Relaxed structures: Mg2Si

A uniaxial stress strained Mg2Si along [001]. Positive strain is tensile. The atoms and the rest of the lattice relaxed, so that the only stress is the imposed one.

Mg2Si (Fm-3m), relaxed in PW91 (VASP):
{"group": "Fm-3m", "cell": {"a": 6.359}, "sites": [["Mg", "8c", 0.25, 0.25, 0.25], ["Si", "4a", 0, 0, 0]]}

Mg2Si (Fm-3m), relaxed in WC (SIESTA):
{"group": "Fm-3m", "cell": {"a": 6.369}, "sites": [["Mg", "8c", 0.25, 0.25, 0.25], ["Si", "4a", 0, 0, 0]]}

Mg2Si (Fm-3m), -3% uniaxial strain along [001], relaxed in PBEsol (Quantum ESPRESSO):
{"group": "I4/mmm", "cell": {"a": 4.495, "c": 6.131}, "sites": [["Mg", "4d", 0, 0.5, 0.25], ["Si", "2a", 0, 0, 0]]}

Mg2Si (Fm-3m), -3% uniaxial strain along [001], relaxed in PW91 (VASP):
{"group": "I4/mmm", "cell": {"a": 4.521, "c": 6.168}, "sites": [["Mg", "4d", 0, 0.5, 0.25], ["Si", "2a", 0, 0, 0]]}

Mg2Si (Fm-3m), -3% uniaxial strain along [001], relaxed in r2SCAN+rVV10 (VASP):
{"group": "I4/mmm", "cell": {"a": 4.491, "c": 6.129}, "sites": [["Mg", "4d", 0, 0.5, 0.25], ["Si", "2a", 0, 0, 0]]}

Mg2Si (Fm-3m), -3% uniaxial strain along [001], relaxed in WC (SIESTA):
{"group": "I4/mmm", "cell": {"a": 4.527, "c": 6.178}, "sites": [["Mg", "4d", 0, 0.5, 0.25], ["Si", "2a", 0, 0, 0]]}

Mg2Si (Fm-3m), -1.5% uniaxial strain along [001], relaxed in PBEsol (Quantum ESPRESSO):
{"group": "I4/mmm", "cell": {"a": 4.482, "c": 6.226}, "sites": [["Mg", "4d", 0, 0.5, 0.25], ["Si", "2a", 0, 0, 0]]}

Mg2Si (Fm-3m), -1.5% uniaxial strain along [001], relaxed in PW91 (VASP):
{"group": "I4/mmm", "cell": {"a": 4.508, "c": 6.264}, "sites": [["Mg", "4d", 0, 0.5, 0.25], ["Si", "2a", 0, 0, 0]]}

Mg2Si (Fm-3m), -1.5% uniaxial strain along [001], relaxed in r2SCAN+rVV10 (VASP):
{"group": "I4/mmm", "cell": {"a": 4.479, "c": 6.224}, "sites": [["Mg", "4d", 0, 0.5, 0.25], ["Si", "2a", 0, 0, 0]]}

Mg2Si (Fm-3m), -1.5% uniaxial strain along [001], relaxed in WC (SIESTA):
{"group": "I4/mmm", "cell": {"a": 4.515, "c": 6.274}, "sites": [["Mg", "4d", 0, 0.5, 0.25], ["Si", "2a", 0, 0, 0]]}

Mg2Si (Fm-3m), +1.5% uniaxial strain along [001], relaxed in PBEsol (Quantum ESPRESSO):
{"group": "I4/mmm", "cell": {"a": 4.458, "c": 6.416}, "sites": [["Mg", "4d", 0, 0.5, 0.25], ["Si", "2a", 0, 0, 0]]}

Mg2Si (Fm-3m), +1.5% uniaxial strain along [001], relaxed in PW91 (VASP):
{"group": "I4/mmm", "cell": {"a": 4.486, "c": 6.454}, "sites": [["Mg", "4d", 0, 0.5, 0.25], ["Si", "2a", 0, 0, 0]]}

Mg2Si (Fm-3m), +1.5% uniaxial strain along [001], relaxed in r2SCAN+rVV10 (VASP):
{"group": "I4/mmm", "cell": {"a": 4.458, "c": 6.413}, "sites": [["Mg", "4d", 0, 0.5, 0.25], ["Si", "2a", 0, 0, 0]]}

Mg2Si (Fm-3m), +1.5% uniaxial strain along [001], relaxed in WC (SIESTA):
{"group": "I4/mmm", "cell": {"a": 4.493, "c": 6.465}, "sites": [["Mg", "4d", 0, 0.5, 0.25], ["Si", "2a", 0, 0, 0]]}

Mg2Si (Fm-3m), +3% uniaxial strain along [001], relaxed in PBEsol (Quantum ESPRESSO):
{"group": "I4/mmm", "cell": {"a": 4.448, "c": 6.51}, "sites": [["Mg", "4d", 0, 0.5, 0.25], ["Si", "2a", 0, 0, 0]]}

Mg2Si (Fm-3m), +3% uniaxial strain along [001], relaxed in PW91 (VASP):
{"group": "I4/mmm", "cell": {"a": 4.476, "c": 6.55}, "sites": [["Mg", "4d", 0, 0.5, 0.25], ["Si", "2a", 0, 0, 0]]}

Mg2Si (Fm-3m), +3% uniaxial strain along [001], relaxed in r2SCAN+rVV10 (VASP):
{"group": "I4/mmm", "cell": {"a": 4.448, "c": 6.508}, "sites": [["Mg", "4d", 0, 0.5, 0.25], ["Si", "2a", 0, 0, 0]]}

Mg2Si (Fm-3m), +3% uniaxial strain along [001], relaxed in WC (SIESTA):
{"group": "I4/mmm", "cell": {"a": 4.483, "c": 6.561}, "sites": [["Mg", "4d", 0, 0.5, 0.25], ["Si", "2a", 0, 0, 0]]}

Mg2Si (Fm-3m), +3% uniaxial strain along [001], other dimensions held, relaxed in PBEsol (Quantum ESPRESSO):
{"group": "I4/mmm", "cell": {"a": 4.469, "c": 6.51}, "sites": [["Mg", "4d", 0, 0.5, 0.25], ["Si", "2a", 0, 0, 0]]}

Mg2Si (Fm-3m), +3% uniaxial strain along [001], other dimensions held, relaxed in PW91 (VASP):
{"group": "I4/mmm", "cell": {"a": 4.497, "c": 6.55}, "sites": [["Mg", "4d", 0, 0.5, 0.25], ["Si", "2a", 0, 0, 0]]}

Mg2Si (Fm-3m), +3% uniaxial strain along [001], other dimensions held, relaxed in r2SCAN+rVV10 (VASP):
{"group": "I4/mmm", "cell": {"a": 4.468, "c": 6.508}, "sites": [["Mg", "4d", 0, 0.5, 0.25], ["Si", "2a", 0, 0, 0]]}

Mg2Si (Fm-3m), +3% uniaxial strain along [001], other dimensions held, relaxed in WC (SIESTA):
{"group": "I4/mmm", "cell": {"a": 4.504, "c": 6.561}, "sites": [["Mg", "4d", 0, 0.5, 0.25], ["Si", "2a", 0, 0, 0]]}
